Relaxed structures: TiMo3N2

Shear strain was applied to TiMo3N2 between [010] and [100]. The strain is the decrease of the right angle between them, in hundredths of a radian. Indices refer to the conventional cell of the ordered crystal (Imm2). On the tetragonal axes of the simpler crystal in which Ti and Mo aren't told apart, [010] is of the type <100> and [100] is of the type <100>. Only the atoms relaxed in the strained cells.

TiMo3N2 (Imm2), +0.75% shear strain between [010] and [100], relaxed in PBEsol:
{"group": "C2", "cell": {"a": 5.934, "b": 7.892, "c": 4.203, "beta": 134.67}, "sites": [["Mo", "2a", 0, 0.2402, 0], ["Mo", "2a", 0, 0.7689, 0], ["Mo", "2b", 0, 0.9846, 0.5], ["N", "2a", 0, 0.5024, 0], ["N", "2b", 0, 0.2479, 0.5], ["Ti", "2b", 0, 0.506, 0.5]]}

TiMo3N2 (Imm2), +1.5% shear strain between [010] and [100], relaxed in PBEsol:
{"group": "C2", "cell": {"a": 5.911, "b": 7.892, "c": 4.203, "beta": 134.45}, "sites": [["Mo", "2a", 0, 0.2402, 0], ["Mo", "2a", 0, 0.7689, 0], ["Mo", "2b", 0, 0.9846, 0.5], ["N", "2a", 0, 0.5024, 0], ["N", "2b", 0, 0.2479, 0.5], ["Ti", "2b", 0, 0.506, 0.5]]}

TiMo3N2 (Imm2), +2.25% shear strain between [010] and [100], relaxed in PBEsol:
{"group": "C2", "cell": {"a": 5.889, "b": 7.892, "c": 4.203, "beta": 134.24}, "sites": [["Mo", "2a", 0, 0.2402, 0], ["Mo", "2a", 0, 0.7688, 0], ["Mo", "2b", 0, 0.9847, 0.5], ["N", "2a", 0, 0.5024, 0], ["N", "2b", 0, 0.2479, 0.5], ["Ti", "2b", 0, 0.506, 0.5]]}
